Relaxed structures: Mg5ZnO6

The amount of Ga in Mg5ZnO6 was varied, by putting it in place of one Mg atom (site 2 of 2) in cells of 36 and 12 atoms. In each cell the atoms and the lattice relaxed.

Ga substituting for Mg (site 2 of 2) in Mg5ZnO6 (P31m), 6.67% Ga, relaxed in PBE (Quantum ESPRESSO):
{"group": "R3", "cell": {"a": 9.924, "c": 15.605}, "sites": [["Ga", "3a", 0, 0, 0.1117], ["Mg", "3a", 0, 0, 0.4454], ["Mg", "3a", 0, 0, 0.7769], ["Mg", "9b", 0.0006, 0.3318, 0.7777], ["Mg", "9b", 0.1086, 0.5546, 0.6126], ["Mg", "9b", 0.1106, 0.8893, 0.2808], ["Mg", "9b", 0.1109, 0.8889, 0.6118], ["O", "3a", 0, 0, 0.3173], ["O", "3a", 0, 0, 0.649], ["O", "3a", 0, 0, 0.9881], ["O", "9b", 0, 0.3332, 0.6496], ["O", "9b", 0.0004, 0.6668, 0.3152], ["O", "9b", 0.1037, 0.2126, 0.1494], ["O", "9b", 0.1077, 0.2194, 0.8179], ["O", "9b", 0.1079, 0.2213, 0.4832], ["Zn", "9b", 0.0046, 0.6683, 0.445]]}

Ga substituting for Mg (site 2 of 2) in Mg5ZnO6 (P31m), 20% Ga, relaxed in PBE (Quantum ESPRESSO):
12
Lattice="5.2479 0 0 0 4.9858 2.8786 0 -4.9858 2.8786" pbc="T T T"
Zn 0.004 -1.662 0.96
O 2.045 -1.662 0.96
O 1.942 1.662 0.96
Ga 5.244 1.662 0.96
Mg 2.595 -0.01 1.923
O 4.633 0.097 1.923
Mg 2.595 3.333 1.926
O 4.633 -3.376 2.001
Mg 0.024 0 3.838
O 2.023 0 3.838
O 4.633 -1.707 4.712
Mg 2.595 1.663 4.787
